Hexagonal Mn3V2P4 from first principles

The starting structure is that of Cu3V2Sb4 (P63/mmc), with Cu replaced by Mn, and Sb replaced by P.

Method
VASP relaxed the atoms and the lattice in PBE, with PBE PAW potentials (P, V_pv, Mn_pv), a 520 eV cutoff, Gaussian smearing of 0.1 eV and 4×4×5 k-points along the computed cell's own vectors. The spins are collinear and spin–orbit coupling is left out, so no moment has an orbital part. An atom's moment is the part within a sphere round it, so the atoms' moments needn't add up to the cell's. In a test, such moments on V to Ni lay typically 0.2 to 0.4 μB from measured ordered moments. In a test, a search of spin orders like the one below ended with antiparallel spins for three in four known antiferromagnets, and with parallel ones for seven in eight ferromagnets.

Computing times, on virtual CPUs of a shared Intel Xeon server
Method | k-points | Work | Runs | Total CPU time
PBE (VASP) | 4×4×5 | 1 cell of 18 atoms, relaxed | 5 | 2.3 h
A total includes any relaxation, mostly from another method's geometry, and further runs for band edges, spin states, other properties or references, whose cells and meshes can differ.

A machine-learned potential finds that the relaxed structure, once disturbed, distorts and gains about 32 meV per atom or more. The PBE formation energy is against the pure elements, each relaxed by the same method, and has no fitted corrections. In a test on known compounds, such values lay typically 0.05 eV per atom from measured enthalpies, and over 0.18 in one case of ten. It doesn't show whether the crystal is stable against other compounds.

Structure
The crystal is hexagonal (P63/mmc). Its 18-atom cell in fractional coordinates:
a, b, c = 7.535, 7.535, 5.164 Å; α, β, γ = 90°, 90°, 120°
P 0.1576 0.8424 0.25
P 0.1576 0.3152 0.25
P 0.6848 0.8424 0.25
P 0.8424 0.1576 0.75
P 0.8424 0.6848 0.75
P 0.3152 0.1576 0.75
P 0.3333 0.6667 0.75
P 0.6667 0.3333 0.25
V 0.3333 0.6667 0.25
V 0.6667 0.3333 0.75
V 0 0 0.5
V 0 0 0
Mn 0.5 0.5 0.5
Mn 0.5 0 0.5
Mn 0 0.5 0.5
Mn 0.5 0.5 0
Mn 0.5 0 0
Mn 0 0.5 0

Spin moments in μB, in the same order of atoms:
PBE: −0.05 −0.05 −0.05 −0.05 −0.05 −0.05 −0.09 −0.09 −0.27 −0.27 0.62 0.62 2.81 2.81 2.81 2.81 2.81 2.81

Results
Property | Method and value
Net spin moment of the 18-atom cell | PBE gives 17.56 μB
Formation energy | PBE gives −0.389 eV/atom
Volume | PBE gives 14.11 Å³ per atom

In PBE the state given has antiparallel spins that don't cancel, and no gap or one of under 0.1 eV. Its spins started with sizes of 2.5 μB on V and 4 μB on Mn. The crystal was first relaxed from a start with parallel spins, and two other patterns of signs were then tried at that geometry. The first state is the one given. The nearest other had antiparallel spins that don't cancel, with a net moment of 5.58 μB for this cell, and lay within 1 meV per atom of Mn or V of it, above or below. So small a difference leaves the true order open. The relaxation kept the symmetry of the atoms and their starting spins. Any distortions of under 0.02 Å were then averaged out.